Relaxed structures: Ge2N2O

A uniaxial stress strained Ge2N2O along [010]. Positive strain is tensile. The atoms and the rest of the lattice relaxed, so that the only stress is the imposed one.

Ge2N2O (Cmc21), relaxed in BEEF-vdW (VASP):
{"group": "Cmc2_1", "cell": {"a": 9.43, "b": 5.82, "c": 5.183}, "sites": [["Ge", "8b", 0.1747, 0.1554, 0.5045], ["N", "8b", 0.2065, 0.1289, 0.8543], ["O", "4a", 0, 0.2474, 0.4212]]}

Ge2N2O (Cmc21), relaxed in BLYP (SIESTA):
{"group": "Cmc2_1", "cell": {"a": 9.533, "b": 5.893, "c": 5.26}, "sites": [["Ge", "8b", 0.1738, 0.1558, 0.5053], ["N", "8b", 0.2024, 0.1318, 0.8573], ["O", "4a", 0, 0.2547, 0.4137]]}

Ge2N2O (Cmc21), -2% uniaxial strain along [010], relaxed in r2SCAN (our DFT code):
{"group": "Cmc2_1", "cell": {"a": 9.371, "b": 5.659, "c": 5.126}, "sites": [["Ge", "8b", 0.1732, 0.1578, 0.5044], ["N", "8b", 0.2048, 0.1301, 0.8539], ["O", "4a", 0, 0.2512, 0.4223]]}

Ge2N2O (Cmc21), -2% uniaxial strain along [010], relaxed in LDA (VASP):
{"group": "Cmc2_1", "cell": {"a": 9.326, "b": 5.634, "c": 5.097}, "sites": [["Ge", "8b", 0.1731, 0.1584, 0.5051], ["N", "8b", 0.2047, 0.1297, 0.8548], ["O", "4a", 0, 0.2533, 0.4192]]}

Ge2N2O (Cmc21), -2% uniaxial strain along [010], relaxed in BEEF-vdW (VASP):
{"group": "Cmc2_1", "cell": {"a": 9.475, "b": 5.704, "c": 5.183}, "sites": [["Ge", "8b", 0.1729, 0.1589, 0.5045], ["N", "8b", 0.2032, 0.1308, 0.8546], ["O", "4a", 0, 0.2576, 0.4208]]}

Ge2N2O (Cmc21), -2% uniaxial strain along [010], relaxed in BLYP (SIESTA):
{"group": "Cmc2_1", "cell": {"a": 9.586, "b": 5.775, "c": 5.26}, "sites": [["Ge", "8b", 0.172, 0.1589, 0.5051], ["N", "8b", 0.1994, 0.134, 0.8576], ["O", "4a", 0, 0.2634, 0.4136]]}

Ge2N2O (Cmc21), -1% uniaxial strain along [010], relaxed in r2SCAN (our DFT code):
{"group": "Cmc2_1", "cell": {"a": 9.35, "b": 5.717, "c": 5.125}, "sites": [["Ge", "8b", 0.1741, 0.156, 0.5044], ["N", "8b", 0.2065, 0.1293, 0.8538], ["O", "4a", 0, 0.2456, 0.4225]]}

Ge2N2O (Cmc21), -1% uniaxial strain along [010], relaxed in LDA (VASP):
{"group": "Cmc2_1", "cell": {"a": 9.305, "b": 5.691, "c": 5.097}, "sites": [["Ge", "8b", 0.174, 0.1565, 0.5051], ["N", "8b", 0.2064, 0.1288, 0.8547], ["O", "4a", 0, 0.2475, 0.4193]]}

Ge2N2O (Cmc21), -1% uniaxial strain along [010], relaxed in BEEF-vdW (VASP):
{"group": "Cmc2_1", "cell": {"a": 9.451, "b": 5.762, "c": 5.183}, "sites": [["Ge", "8b", 0.1738, 0.157, 0.5045], ["N", "8b", 0.2048, 0.1299, 0.8545], ["O", "4a", 0, 0.2524, 0.421]]}

Ge2N2O (Cmc21), -1% uniaxial strain along [010], relaxed in BLYP (SIESTA):
{"group": "Cmc2_1", "cell": {"a": 9.56, "b": 5.834, "c": 5.261}, "sites": [["Ge", "8b", 0.1729, 0.1573, 0.5052], ["N", "8b", 0.2009, 0.1329, 0.8574], ["O", "4a", 0, 0.259, 0.4137]]}

Ge2N2O (Cmc21), +1% uniaxial strain along [010], relaxed in LDA (VASP):
{"group": "Cmc2_1", "cell": {"a": 9.261, "b": 5.806, "c": 5.093}, "sites": [["Ge", "8b", 0.1759, 0.1529, 0.5052], ["N", "8b", 0.2099, 0.1273, 0.8546], ["O", "4a", 0, 0.2365, 0.4193]]}

Ge2N2O (Cmc21), +1% uniaxial strain along [010], relaxed in BEEF-vdW (VASP):
{"group": "Cmc2_1", "cell": {"a": 9.406, "b": 5.878, "c": 5.18}, "sites": [["Ge", "8b", 0.1755, 0.1538, 0.5046], ["N", "8b", 0.208, 0.1282, 0.8544], ["O", "4a", 0, 0.2427, 0.4209]]}

Ge2N2O (Cmc21), +1% uniaxial strain along [010], relaxed in BLYP (SIESTA):
{"group": "Cmc2_1", "cell": {"a": 9.509, "b": 5.952, "c": 5.259}, "sites": [["Ge", "8b", 0.1747, 0.1542, 0.5054], ["N", "8b", 0.2039, 0.1308, 0.8572], ["O", "4a", 0, 0.2503, 0.4137]]}

Ge2N2O (Cmc21), +2% uniaxial strain along [010], relaxed in LDA (VASP):
{"group": "Cmc2_1", "cell": {"a": 9.236, "b": 5.864, "c": 5.088}, "sites": [["Ge", "8b", 0.1768, 0.1515, 0.505], ["N", "8b", 0.2114, 0.1266, 0.8547], ["O", "4a", 0, 0.2325, 0.4194]]}

Ge2N2O (Cmc21), +2% uniaxial strain along [010], relaxed in BEEF-vdW (VASP):
{"group": "Cmc2_1", "cell": {"a": 9.385, "b": 5.936, "c": 5.179}, "sites": [["Ge", "8b", 0.1765, 0.152, 0.5049], ["N", "8b", 0.2096, 0.1277, 0.8546], ["O", "4a", 0, 0.2367, 0.4201]]}

Ge2N2O (Cmc21), +2% uniaxial strain along [010], relaxed in BLYP (SIESTA):
{"group": "Cmc2_1", "cell": {"a": 9.489, "b": 6.011, "c": 5.259}, "sites": [["Ge", "8b", 0.1755, 0.1526, 0.5057], ["N", "8b", 0.2053, 0.1302, 0.8574], ["O", "4a", 0, 0.245, 0.4128]]}

Ge2N2O (Cmc21), +2% uniaxial strain along [010], other dimensions held, relaxed in r2SCAN (our DFT code):
{"group": "Cmc2_1", "cell": {"a": 9.33, "b": 5.89, "c": 5.124}, "sites": [["Ge", "8b", 0.1768, 0.1512, 0.5041], ["N", "8b", 0.2125, 0.1264, 0.8529], ["O", "4a", 0, 0.229, 0.425]]}

Ge2N2O (Cmc21), +2% uniaxial strain along [010], other dimensions held, relaxed in LDA (VASP):
{"group": "Cmc2_1", "cell": {"a": 9.284, "b": 5.864, "c": 5.095}, "sites": [["Ge", "8b", 0.1767, 0.1514, 0.5049], ["N", "8b", 0.2125, 0.1262, 0.8539], ["O", "4a", 0, 0.23, 0.4213]]}

Ge2N2O (Cmc21), +2% uniaxial strain along [010], other dimensions held, relaxed in BEEF-vdW (VASP):
{"group": "Cmc2_1", "cell": {"a": 9.43, "b": 5.936, "c": 5.183}, "sites": [["Ge", "8b", 0.1763, 0.1521, 0.5047], ["N", "8b", 0.2104, 0.1273, 0.854], ["O", "4a", 0, 0.2354, 0.4215]]}

Ge2N2O (Cmc21), +2% uniaxial strain along [010], other dimensions held, relaxed in BLYP (SIESTA):
{"group": "Cmc2_1", "cell": {"a": 9.532, "b": 6.011, "c": 5.26}, "sites": [["Ge", "8b", 0.1753, 0.1527, 0.5057], ["N", "8b", 0.206, 0.1299, 0.8571], ["O", "4a", 0, 0.2438, 0.4134]]}
